Relaxed structures: MgZnO2

In MgZnO2, every Zn atom was replaced by Mn, Co or Sn. Each began in the structure of MgZnO2, and the atoms and the lattice relaxed within its symmetry.

MgMnO2 (R3m), spin-polarized, relaxed in PBE (VASP):
{"group": "R3m", "cell": {"a": 3.315, "c": 32.738}, "sites": [["Mg", "3a", 0, 0, 0.249], ["Mg", "3a", 0, 0, 0.5017], ["Mn", "3a", 0, 0, 0.751], ["Mn", "3a", 0, 0, 0.9971], ["O", "3a", 0, 0, 0.1882], ["O", "3a", 0, 0, 0.4409], ["O", "3a", 0, 0, 0.6876], ["O", "3a", 0, 0, 0.9346]]}

MgSnO2 (R3m), unstable to distortion according to a learned potential, relaxed in PBE (VASP):
{"group": "R3m", "cell": {"a": 3.322, "c": 38.182}, "sites": [["Mg", "3a", 0, 0, 0.2425], ["Mg", "3a", 0, 0, 0.5078], ["O", "3a", 0, 0, 0.1889], ["O", "3a", 0, 0, 0.4542], ["O", "3a", 0, 0, 0.6883], ["O", "3a", 0, 0, 0.9231], ["Sn", "3a", 0, 0, 0.7552], ["Sn", "3a", 0, 0, 0.9899]]}

MgSnO2 (R3m), held on the lattice of MgZnO2, relaxed in PBE (VASP):
{"group": "R3m", "cell": {"a": 3.268, "c": 31.915}, "sites": [["Mg", "3a", 0, 0, 0.2457], ["Mg", "3a", 0, 0, 0.513], ["O", "3a", 0, 0, 0.1852], ["O", "3a", 0, 0, 0.4532], ["O", "3a", 0, 0, 0.693], ["O", "3a", 0, 0, 0.9161], ["Sn", "3a", 0, 0, 0.7567], ["Sn", "3a", 0, 0, 0.987]]}
